Relaxed structures: Fe5Ga3

One point defect at a time was put into Fe5Ga3: Fe vacancy (site 1 of 3); Fe-on-Ga antisite (next to 10 Fe and 2 Ga); H interstitial. The perfect cell has 32 atoms. Its lattice was held, and the atoms relaxed.

A neutral Fe vacancy (site 1 of 3) in Fe5Ga3 (Cmmm), 32-atom cell, spin-polarized, relaxed in r2SCAN:
{"group": "Fmmm", "cell": {"a": 7.14, "b": 14.879, "c": 15.278}, "sites": [["Fe", "4b", 0, 0, 0.5], ["Fe", "8c", 0, 0.25, 0.25], ["Fe", "16k", 0.25, 0.1238, 0.25], ["Fe", "16m", 0, 0.123, 0.3752], ["Fe", "16m", 0, 0.1272, 0.1267], ["Fe", "16o", 0.2496, 0.1263, 0], ["Ga", "8h", 0, 0.2476, 0], ["Ga", "8i", 0, 0, 0.2503], ["Ga", "16j", 0.25, 0.25, 0.1317], ["Ga", "16n", 0.2364, 0, 0.112]]}

A neutral Fe vacancy (site 1 of 3) in Fe5Ga3 (Cmmm), 32-atom cell, spin-polarized, relaxed in PBEsol:
{"group": "Fmmm", "cell": {"a": 7.232, "b": 14.228, "c": 14.743}, "sites": [["Fe", "4b", 0, 0, 0.5], ["Fe", "8c", 0, 0.25, 0.25], ["Fe", "16k", 0.25, 0.1204, 0.25], ["Fe", "16m", 0, 0.1237, 0.375], ["Fe", "16m", 0, 0.1256, 0.1249], ["Fe", "16o", 0.248, 0.1321, 0.5], ["Ga", "8h", 0, 0.2486, 0], ["Ga", "8i", 0, 0, 0.2509], ["Ga", "16j", 0.25, 0.25, 0.1349], ["Ga", "16n", 0.2383, 0, 0.1092]]}

A neutral Fe-on-Ga antisite (next to 10 Fe and 2 Ga) in Fe5Ga3 (Cmmm), 32-atom cell, spin-polarized, relaxed in r2SCAN:
{"group": "Fmm2", "cell": {"a": 7.14, "b": 14.879, "c": 15.278}, "sites": [["Fe", "4a", 0, 0, 0.3752], ["Fe", "8b", 0.25, 0.25, 0.0001], ["Fe", "8c", 0, 0.1245, 0.0002], ["Fe", "8c", 0, 0.1253, 0.2496], ["Fe", "8c", 0, 0.1255, 0.5012], ["Fe", "8c", 0, 0.1256, 0.75], ["Fe", "8d", 0.2455, 0, 0.2505], ["Fe", "16e", 0.2462, 0.1242, 0.3741], ["Fe", "16e", 0.2498, 0.1248, 0.625], ["Ga", "4a", 0, 0, 0.1299], ["Ga", "4a", 0, 0, 0.6332], ["Ga", "4a", 0, 0, 0.8679], ["Ga", "8b", 0.25, 0.25, 0.2498], ["Ga", "8c", 0, 0.2486, 0.8817], ["Ga", "8c", 0, 0.2499, 0.1182], ["Ga", "8d", 0.2454, 0, 0.4974]]}

A neutral Fe-on-Ga antisite (next to 10 Fe and 2 Ga) in Fe5Ga3 (Cmmm), 32-atom cell, spin-polarized, relaxed in PBEsol:
{"group": "Fmm2", "cell": {"a": 7.232, "b": 14.228, "c": 14.743}, "sites": [["Fe", "4a", 0, 0, 0.125], ["Fe", "8b", 0.25, 0.25, 0.0001], ["Fe", "8c", 0, 0.1206, 0.4998], ["Fe", "8c", 0, 0.1227, 0.9988], ["Fe", "8c", 0, 0.1257, 0.2475], ["Fe", "8c", 0, 0.129, 0.7511], ["Fe", "8d", 0.2484, 0, 0.2495], ["Fe", "16e", 0.2486, 0.1245, 0.1261], ["Fe", "16e", 0.2496, 0.1239, 0.3754], ["Ga", "4a", 0, 0, 0.3673], ["Ga", "4a", 0, 0, 0.6348], ["Ga", "4a", 0, 0, 0.865], ["Ga", "8b", 0.25, 0.25, 0.251], ["Ga", "8c", 0, 0.2491, 0.3833], ["Ga", "8c", 0, 0.2493, 0.6164], ["Ga", "8d", 0.2445, 0, 0.0036]]}

A neutral H interstitial in Fe5Ga3 (Cmmm), 32-atom cell, spin-polarized, relaxed in r2SCAN:
{"group": "Fmm2", "cell": {"a": 7.14, "b": 15.278, "c": 14.879}, "sites": [["Fe", "4a", 0, 0, 0.0083], ["Fe", "4a", 0, 0, 0.5038], ["Fe", "8b", 0.25, 0.25, 0.1283], ["Fe", "8b", 0.25, 0.25, 0.3789], ["Fe", "8c", 0, 0.1252, 0.3786], ["Fe", "8c", 0, 0.1257, 0.1289], ["Fe", "8c", 0, 0.1257, 0.878], ["Fe", "8c", 0, 0.126, 0.628], ["Fe", "8c", 0, 0.2499, 0.2534], ["Fe", "8d", 0.2451, 0, 0.3774], ["Fe", "8d", 0.248, 0, 0.128], ["Ga", "4a", 0, 0, 0.2528], ["Ga", "4a", 0, 0, 0.7463], ["Ga", "8c", 0, 0.2497, 0.0035], ["Ga", "16e", 0.2497, 0.1187, 0.5038], ["Ga", "16e", 0.2498, 0.1316, 0.7534], ["H", "4a", 0, 0, 0.8942]]}

A neutral H interstitial in Fe5Ga3 (Cmmm), 32-atom cell, spin-polarized, relaxed in PBEsol:
{"group": "Fmm2", "cell": {"a": 7.232, "b": 14.743, "c": 14.228}, "sites": [["Fe", "4a", 0, 0, 0.4966], ["Fe", "4a", 0, 0, 0.9883], ["Fe", "8b", 0.25, 0.25, 0.1177], ["Fe", "8b", 0.25, 0.25, 0.3755], ["Fe", "8c", 0, 0.1243, 0.6217], ["Fe", "8c", 0, 0.1263, 0.1219], ["Fe", "8c", 0, 0.1264, 0.8707], ["Fe", "8c", 0, 0.1265, 0.3725], ["Fe", "8c", 0, 0.25, 0.2455], ["Fe", "8d", 0.2477, 0, 0.6264], ["Fe", "8d", 0.2497, 0, 0.8684], ["Ga", "4a", 0, 0, 0.2533], ["Ga", "4a", 0, 0, 0.748], ["Ga", "8c", 0, 0.25, 0.997], ["Ga", "16e", 0.2496, 0.1339, 0.2467], ["Ga", "16e", 0.2497, 0.1161, 0.9966], ["H", "4a", 0, 0, 0.1065]]}
